V2AgGa (P4/mmm)

V2AgGa was modelled from V2PtGa (P4/mmm) by replacing Pt by Ag.

Our DFT code relaxed the cell in r2SCAN, with our DFT code's soft PAW datasets, plane waves to 500 eV, Gaussian smearing of 0.1 eV. A copy was also relaxed with PBEsol (our DFT code).

Computing times, on virtual CPUs of a shared AMD EPYC server
Method | k-points | One run
r2SCAN (our DFT code) | 11×11×10 | 36 s on 1 CPU
PBEsol (our DFT code) | 11×11×10 | 20 s on 1 CPU
MS-PBEl (VASP) | 11×11×10 | not given
r2SCAN+SOC (our DFT code) | 11×11×10 | 71 s on 1 CPU
HSE06 (our DFT code) | 9×9×8 | 29 s on 4 CPUs
PBEsol+DMFT (w2dynamics) | 16×16×14 | not given
One run is the wall time to compute the 4-atom cell from scratch, at fixed geometry with those k-points, plus any analysis of its bands, orbitals and charges, which differs between methods. DMFT's k-points and times are for primitive cells, which can have fewer atoms, and one run covers its bands and all the iterations of its loop.

Bulk V2AgGa was computed without spin, since parallel spins gain little or nothing in it. At its relaxed geometry under PBEsol, an antiparallel start keeps its moments and ends about 5 meV per magnetic atom lower, which may be the k-mesh's error, so whether it is magnetic is left open. The plasma energy is the unscreened one, from the bands' slopes on the Fermi surface, which was sampled on a fine grid of its own, and not on the k-mesh. It is not the plasmon's energy, which is shifted by transitions between bands. Among metals that have been measured, Drude fits to optical data mostly come within 10% of such values for simple and noble metals. They are up to about 40% lower for transition metals and their compounds, and lower still for strongly correlated ones. The mean over directions is a root mean square. The resistivity is only the part that phonons cause in a perfect, ordered crystal, by the Boltzmann equation with harmonic phonons and no thermal expansion. In tests, half of 74 compounds measured 1.1 to 2 times r2SCAN's value, or 1.2 to 2.1 times PBEsol's, in part from their defects. A quarter measured more, carbides often several times as much, and a few about a third less than was computed. The mean over directions is the inverse of the mean conductivity, and is near a polycrystal's value.

data_V2AgGa
_symmetry_space_group_name_H-M 'P4/mmm'
_symmetry_Int_Tables_number 123
_cell_length_a 3.699
_cell_length_b 3.699
_cell_length_c 4.211
_cell_angle_alpha 90
_cell_angle_beta 90
_cell_angle_gamma 90
loop_
_atom_site_label
_atom_site_fract_x
_atom_site_fract_y
_atom_site_fract_z
V1 0 0.5 0.5
Ga1 0.5 0.5 0
Ag1 0 0 0

Method | Formation energy (eV/atom) | Volume per atom (Å³) | Resistivity from phonons at 300 K (mean over directions), in μΩ cm | Drude plasma energy (mean over directions), in eV
r2SCAN | 0.059 | 14.40 | 23.8 | 4.75
PBEsol | 0.035 | 14.11 | 26.5 | 4.71

It has no band gap in r2SCAN, and the states at the Fermi level are mainly V d. It has none in HSE06 either. Dynamical mean-field theory (PBEsol+DMFT in w2dynamics; U = 4.9 eV and J = 0.64 eV on V d) describes the paramagnet at 600 K. Such results depend on U and J. The paramagnet is a Fermi liquid. It has a mass enhancement of 1.6 and no large unscreened d moment.

At 0 K, r2SCAN finds no imaginary vibration in a supercell of 192 atoms. In r2SCAN it is unstable against its elements.